Relaxed structures: TiSi

The outermost plane of Ti on both faces of a (010) film of TiSi was replaced by Mo, Hf or Ta. The film has 8 atoms in its cell. They relaxed, at the in-plane lattice that an earlier step gave it.

A (010) film of TiSi, about 8 Å thick, with Mo for the outermost Ti, spin-polarized, relaxed in PBE (GPAW):
8
Lattice="3.6555 0 0 0 3.8098 0 0 0 19.2842" pbc="T T F"
Mo 1.828 0 6.464
Si 0 1.905 6.544
Ti 0 0 8.521
Si 1.828 1.905 8.525
Ti 1.828 0 10.763
Si 0 1.905 10.76
Si 1.828 1.905 12.741
Mo 0 0 12.82

A (010) film of TiSi, about 8 Å thick, with Hf for the outermost Ti, relaxed in PBE (GPAW):
8
Lattice="3.6555 0 0 0 3.8098 0 0 0 19.2842" pbc="T T F"
Hf 1.828 0 6.188
Si 0 1.905 6.446
Ti 0 0 8.472
Si 1.828 1.905 8.584
Si 0 1.905 10.701
Ti 1.828 0 10.813
Si 1.828 1.905 12.838
Hf 0 0 13.096

A (010) film of TiSi, about 8 Å thick, with Ta for the outermost Ti, relaxed in PBE (GPAW):
8
Lattice="3.6555 0 0 0 3.8098 0 0 0 19.2842" pbc="T T F"
Ta 1.828 0 6.369
Si 0 1.905 6.429
Ti 0 0 8.469
Si 1.828 1.905 8.593
Si 0 1.905 10.691
Ti 1.828 0 10.815
Ta 0 0 12.915
Si 1.828 1.905 12.856
